Computed properties of InFeNP (P3m1)

InFeNP was built from InGaNP (P3m1; itself made from InN by substitution) by replacing Ga by Fe.

How was it computed?
The geometry is from PBE (Quantum ESPRESSO, 80 Ry cutoff) under symmetry constraints. Values from the machine-learned potential MACE-MPA-0 follow a separate relaxation.

Computing times, on virtual CPUs of a shared server
Method | k-points | One run
PBE (Quantum ESPRESSO) | 11×11×6 | 2.4 min on 2 CPUs
r2SCAN (VASP) | 11×11×6 | not given
MACE-MPA-0 | n/a | under 1 s on 1 CPU
One run is the wall time to compute the 4-atom cell from scratch, at fixed geometry with those k-points, plus any analysis of its bands, orbitals and charges, which differs between methods.

The cell's proportions changed by 55% as it relaxed. A machine-learned potential finds that this structure, once disturbed, distorts and gains at least 167 meV per atom. The density of states is a broadened average over interpolated bands, and can be 20% or more from the value at the Fermi level itself. In a related crystal, the density of states at E_F and mean Fermi velocity still moved on a denser k-mesh. The properties listed below are for a state with no moment on Fe. The formation energy's elemental references include orthorhombic P. The Fermi velocity is from interpolated bands, which at times puts it 10 to 20% too low.

Where are the atoms?
The crystal is trigonal (P3m1). Its primitive cell in POSCAR format:
InFeNP
1.0
2.9913 0 0
-1.4956 2.5905 0
0 0 7.9595
N P Fe In
1 1 1 1
Direct
0.6667 0.3333 0.4194
0 0 0.7595
0 0 0.4854
0.6667 0.3333 0.0957

What does the calculation predict?
Property | Method and value
Formation energy (eV/atom) | PBE gives 0.221, MACE-MPA-0 gives 0.240
Volume per atom (Å³) | PBE gives 15.42, MACE-MPA-0 gives 15.42
Density of states at E_F (states/eV per atom) | PBE gives 0.54
Mean Fermi velocity (10⁵ m/s) | PBE gives 4.9

It has no band gap in PBE.

What is known of its stability?
At 0 K, MACE-MPA-0 finds it unstable, with imaginary vibration in a supercell of 64 atoms (down to 278i cm⁻¹). In PBE it is unstable against its elements.